Crystal record: C10H10CuN2S8 (P-1)

C10H10CuN2S8 was derived from C10H10AuN2S8 (P-1) by replacing Au by Cu.

The geometry is from r2SCAN+D3(BJ) (our DFT code, 500 eV cutoff) under symmetry constraints.

Computing times, on virtual CPUs of a shared AMD EPYC server
Method | k-points | One run
r2SCAN+D3(BJ) (our DFT code) | 5×5×2 | 2.2 min on 4 CPUs
r2SCAN (our DFT code) | 5×5×2 | 2.9 min on 2 CPUs
TASK (VASP) | 5×5×2 | not given
HISS+SOC (our DFT code) | 3×3×1 | 4.6 min on 16 CPUs
HSE06+D3(BJ) (VASP) | 3×3×1 | not given
One run is the wall time to compute the 62-atom cell from scratch, at fixed geometry with those k-points, plus any analysis of its bands, orbitals and charges, which differs between methods.

The cell's proportions changed by 36% as it relaxed. The formation energy's elemental references include diamond-cubic C and the S8 molecule. The density of states is a broadened average over interpolated bands, and can be 20% or more from the value at the Fermi level itself.

The crystal is triclinic (P-1). Its primitive cell in extended XYZ format, in Å:
62
Lattice="7.1424 -0.6373 0.6645 2.3855 7.3908 0.0145 2.1139 -0.6807 14.834" pbc="T T T"
H 6.473 3.086 5.587
H 5.169 2.987 9.926
H 8.057 2.384 5.226
H 3.585 3.688 10.287
H 8.299 1.708 7.644
H 3.343 4.365 7.869
H 6.876 0.993 6.868
H 4.766 5.08 8.645
H 6.692 2.355 7.98
H 4.95 3.717 7.533
H 8.196 6.375 11.354
H 3.446 -0.302 4.159
H 9.774 5.642 11.007
H 1.868 0.431 4.506
H 9.577 6.299 8.612
H 2.065 -0.226 6.901
H 7.026 0.312 9.664
H 4.615 5.761 5.849
H 5.595 -0.392 8.897
H 6.047 6.465 6.616
C 7.943 5.973 2.675
C 3.699 0.1 12.838
C 6.145 -0.494 3.54
C 5.497 6.567 11.973
C 8.232 5.257 4.983
C 3.41 0.816 10.53
C 7.453 2.848 6.008
C 4.189 3.225 9.505
C 7.326 1.928 7.205
C 4.316 4.145 8.308
C 8.336 2.774 13.943
C 3.306 3.299 1.57
C 7.8 1.821 13.049
C 3.842 4.252 2.464
C 8.006 3.49 11.64
C 3.636 2.583 3.873
C 8.795 5.884 10.586
C 2.846 0.189 4.927
C 6.559 -0.623 9.35
C 5.083 6.696 6.163
N 8.689 6.476 4.842
N 2.953 -0.403 10.671
N 7.614 2.245 11.772
N 4.028 3.828 3.741
S 7.67 6.268 1.029
S 3.972 -0.195 14.484
S 6.595 1.061 2.987
S 5.047 5.011 12.526
S 7.562 4.529 3.529
S 4.08 1.544 11.984
S 8.26 4.408 6.484
S 3.382 1.664 9.029
S 7.499 0.22 13.564
S 4.142 5.853 1.949
S 6.605 3.131 0.721
S 5.037 2.942 14.792
S 8.616 4.25 13.1
S 3.026 1.822 2.413
S 7.971 4.324 10.134
S 3.67 1.749 5.379
Cu 6 0.982 0.857
Cu 5.642 5.091 14.656

Formation energy (eV/atom): r2SCAN+D3(BJ) gives −0.026
Volume per atom (Å³): r2SCAN+D3(BJ) gives 12.81
Density of states within 0.4 eV of E_F (states/eV per atom): r2SCAN+D3(BJ) gives 0.15

It has no band gap in r2SCAN+D3(BJ), and the states at the Fermi level are mainly S p. The hybrid HSE06+D3(BJ) in our DFT code has no result, as its relaxation didn't settle in 14 steps.